Relaxed structures: Ca2ScSbO6

In Ca2ScSbO6, one Sb atom in 4 was replaced by As, Sn or Bi. All runs used one cell of 40 atoms, in which the atoms and the lattice relaxed.

Ca2ScSbO6 (P21/c), relaxed in r2SCAN:
{"group": "P2_1/c", "cell": {"a": 5.49, "b": 5.643, "c": 9.582, "beta": 124.96}, "sites": [["Ca", "4e", 0.2624, 0.05, 0.7497], ["O", "4e", 0.1614, 0.0329, 0.2574], ["O", "4e", 0.2583, 0.6974, 0.049], ["O", "4e", 0.3582, 0.2111, 0.0519], ["Sb", "2d", 0.5, 0, 0.5], ["Sc", "2a", 0, 0, 0]]}

Ca2ScSbO6 (P21/c), relaxed in PBEsol:
{"group": "P2_1/c", "cell": {"a": 5.474, "b": 5.635, "c": 9.558, "beta": 124.94}, "sites": [["Ca", "4e", 0.2632, 0.0512, 0.7498], ["O", "4e", 0.1575, 0.0348, 0.2564], ["O", "4e", 0.2581, 0.6979, 0.0507], ["O", "4e", 0.3593, 0.2093, 0.0534], ["Sb", "2d", 0.5, 0, 0.5], ["Sc", "2a", 0, 0, 0]]}

As substituting for Sb in Ca2ScSbO6 (P21/c), 1 in 4, relaxed in r2SCAN:
{"group": "P-1", "cell": {"a": 7.821, "b": 7.825, "c": 9.522, "alpha": 113.71, "beta": 113.48, "gamma": 91.39}, "sites": [["As", "1d", 0.5, 0, 0], ["Ca", "2i", 0.104, 0.6497, 0.753], ["Ca", "2i", 0.1124, 0.1518, 0.7553], ["Ca", "2i", 0.3961, 0.3375, 0.2467], ["Ca", "2i", 0.4086, 0.8607, 0.2439], ["O", "2i", 0.0321, 0.3251, 0.5484], ["O", "2i", 0.068, 0.0976, 0.2566], ["O", "2i", 0.0718, 0.2845, 0.0535], ["O", "2i", 0.1547, 0.6907, 0.2422], ["O", "2i", 0.2187, 0.5158, 0.9476], ["O", "2i", 0.2276, 0.0327, 0.551], ["O", "2i", 0.2772, 0.4742, 0.4562], ["O", "2i", 0.2864, 0.9789, 0.0391], ["O", "2i", 0.3567, 0.836, 0.7694], ["O", "2i", 0.436, 0.4027, 0.7444], ["O", "2i", 0.4384, 0.2106, 0.9586], ["O", "2i", 0.4646, 0.175, 0.4461], ["Sb", "1c", 0, 0.5, 0], ["Sb", "2i", 0.2511, 0.2513, 0.5006], ["Sc", "1a", 0, 0, 0], ["Sc", "1e", 0.5, 0.5, 0], ["Sc", "2i", 0.2497, 0.7514, 0.4979]]}

As substituting for Sb in Ca2ScSbO6 (P21/c), 1 in 4, relaxed in PBEsol:
{"group": "P-1", "cell": {"a": 7.803, "b": 7.808, "c": 9.498, "alpha": 113.67, "beta": 113.44, "gamma": 91.49}, "sites": [["As", "1d", 0.5, 0, 0], ["Ca", "2i", 0.1027, 0.65, 0.7528], ["Ca", "2i", 0.1121, 0.1531, 0.7555], ["Ca", "2i", 0.3965, 0.3366, 0.2467], ["Ca", "2i", 0.4095, 0.8604, 0.2437], ["O", "2i", 0.0318, 0.3268, 0.5499], ["O", "2i", 0.0652, 0.0965, 0.2557], ["O", "2i", 0.0734, 0.2842, 0.055], ["O", "2i", 0.1557, 0.6938, 0.2432], ["O", "2i", 0.2189, 0.5157, 0.9457], ["O", "2i", 0.228, 0.0326, 0.553], ["O", "2i", 0.2773, 0.4745, 0.4546], ["O", "2i", 0.2859, 0.9787, 0.0403], ["O", "2i", 0.3557, 0.8335, 0.7683], ["O", "2i", 0.4371, 0.211, 0.9573], ["O", "2i", 0.4392, 0.4038, 0.7454], ["O", "2i", 0.4647, 0.1735, 0.4441], ["Sb", "1c", 0, 0.5, 0], ["Sb", "2i", 0.2512, 0.2513, 0.5007], ["Sc", "1a", 0, 0, 0], ["Sc", "1e", 0.5, 0.5, 0], ["Sc", "2i", 0.2497, 0.7514, 0.498]]}

Sn substituting for Sb in Ca2ScSbO6 (P21/c), 1 in 4, spin-polarized, relaxed in r2SCAN:
{"group": "P-1", "cell": {"a": 7.894, "b": 7.897, "c": 9.586, "alpha": 113.5, "beta": 113.36, "gamma": 91.64}, "sites": [["Ca", "2i", 0.0891, 0.144, 0.7506], ["Ca", "2i", 0.1064, 0.6571, 0.7523], ["Ca", "2i", 0.3915, 0.8411, 0.2475], ["Ca", "2i", 0.4067, 0.3569, 0.2503], ["O", "2i", 0.0192, 0.8207, 0.551], ["O", "2i", 0.0588, 0.5929, 0.2507], ["O", "2i", 0.0732, 0.7767, 0.052], ["O", "2i", 0.1602, 0.1964, 0.2592], ["O", "2i", 0.2321, 0.5185, 0.5561], ["O", "2i", 0.2336, 0.0222, 0.947], ["O", "2i", 0.2708, 0.9836, 0.4482], ["O", "2i", 0.2756, 0.4812, 0.0564], ["O", "2i", 0.3365, 0.3046, 0.7422], ["O", "2i", 0.4278, 0.7325, 0.9519], ["O", "2i", 0.4461, 0.9103, 0.7586], ["O", "2i", 0.4816, 0.6794, 0.4505], ["Sb", "1d", 0.5, 0, 0], ["Sb", "2i", 0.2506, 0.2506, 0.5013], ["Sc", "1a", 0, 0, 0], ["Sc", "1e", 0.5, 0.5, 0], ["Sc", "2i", 0.2515, 0.7511, 0.5023], ["Sn", "1c", 0, 0.5, 0]]}

Sn substituting for Sb in Ca2ScSbO6 (P21/c), 1 in 4, spin-polarized, relaxed in PBEsol:
{"group": "P-1", "cell": {"a": 7.877, "b": 7.878, "c": 9.559, "alpha": 113.44, "beta": 113.38, "gamma": 91.73}, "sites": [["Ca", "2i", 0.0887, 0.1453, 0.7514], ["Ca", "2i", 0.1061, 0.6573, 0.7525], ["Ca", "2i", 0.3914, 0.8395, 0.2473], ["Ca", "2i", 0.4076, 0.3573, 0.2501], ["O", "2i", 0.0217, 0.8227, 0.554], ["O", "2i", 0.0568, 0.5932, 0.2517], ["O", "2i", 0.0746, 0.7786, 0.0537], ["O", "2i", 0.1603, 0.1985, 0.2577], ["O", "2i", 0.2317, 0.0219, 0.9456], ["O", "2i", 0.2324, 0.5202, 0.5576], ["O", "2i", 0.2701, 0.9814, 0.4461], ["O", "2i", 0.2772, 0.4811, 0.0573], ["O", "2i", 0.3366, 0.3026, 0.7429], ["O", "2i", 0.4263, 0.7306, 0.9503], ["O", "2i", 0.448, 0.9104, 0.7576], ["O", "2i", 0.4798, 0.6785, 0.4492], ["Sb", "1d", 0.5, 0, 0], ["Sb", "2i", 0.2501, 0.2502, 0.5007], ["Sc", "1a", 0, 0, 0], ["Sc", "1e", 0.5, 0.5, 0], ["Sc", "2i", 0.2505, 0.7505, 0.5016], ["Sn", "1c", 0, 0.5, 0]]}

Bi substituting for Sb in Ca2ScSbO6 (P21/c), 1 in 4, relaxed in r2SCAN:
{"group": "P-1", "cell": {"a": 7.908, "b": 7.913, "c": 9.622, "alpha": 113.56, "beta": 113.43, "gamma": 91.69}, "sites": [["Bi", "1d", 0.5, 0, 0], ["Ca", "2i", 0.1409, 0.0951, 0.7484], ["Ca", "2i", 0.1523, 0.5997, 0.746], ["Ca", "2i", 0.3389, 0.8904, 0.2508], ["Ca", "2i", 0.356, 0.4116, 0.2544], ["O", "2i", 0.0161, 0.7276, 0.5502], ["O", "2i", 0.0236, 0.2341, 0.9493], ["O", "2i", 0.091, 0.5601, 0.2427], ["O", "2i", 0.1785, 0.9809, 0.4479], ["O", "2i", 0.1966, 0.16, 0.2579], ["O", "2i", 0.2184, 0.9196, 0.9412], ["O", "2i", 0.2669, 0.5728, 0.0467], ["O", "2i", 0.3058, 0.3386, 0.7412], ["O", "2i", 0.3194, 0.5182, 0.547], ["O", "2i", 0.4086, 0.9513, 0.7492], ["O", "2i", 0.4764, 0.2785, 0.0592], ["O", "2i", 0.482, 0.7685, 0.4461], ["Sb", "1c", 0, 0.5, 0], ["Sb", "2i", 0.2504, 0.2499, 0.4995], ["Sc", "1a", 0, 0, 0], ["Sc", "1e", 0.5, 0.5, 0], ["Sc", "2i", 0.2499, 0.7512, 0.5]]}

Bi substituting for Sb in Ca2ScSbO6 (P21/c), 1 in 4, relaxed in PBEsol:
{"group": "P-1", "cell": {"a": 7.889, "b": 7.894, "c": 9.597, "alpha": 113.53, "beta": 113.4, "gamma": 91.76}, "sites": [["Bi", "1d", 0.5, 0, 0], ["Ca", "2i", 0.1411, 0.0943, 0.7485], ["Ca", "2i", 0.1531, 0.5994, 0.7458], ["Ca", "2i", 0.3382, 0.8905, 0.2509], ["Ca", "2i", 0.3558, 0.4124, 0.2545], ["O", "2i", 0.0178, 0.7274, 0.5514], ["O", "2i", 0.0234, 0.2322, 0.9478], ["O", "2i", 0.0911, 0.5585, 0.2438], ["O", "2i", 0.1771, 0.9789, 0.4463], ["O", "2i", 0.1983, 0.1598, 0.2568], ["O", "2i", 0.2164, 0.9181, 0.9392], ["O", "2i", 0.2689, 0.5742, 0.0482], ["O", "2i", 0.3041, 0.3387, 0.7423], ["O", "2i", 0.3209, 0.5201, 0.5485], ["O", "2i", 0.4085, 0.9535, 0.7483], ["O", "2i", 0.4766, 0.2802, 0.0608], ["O", "2i", 0.4802, 0.7684, 0.4448], ["Sb", "1c", 0, 0.5, 0], ["Sb", "2i", 0.2505, 0.2498, 0.4995], ["Sc", "1a", 0, 0, 0], ["Sc", "1e", 0.5, 0.5, 0], ["Sc", "2i", 0.25, 0.7512, 0.5002]]}
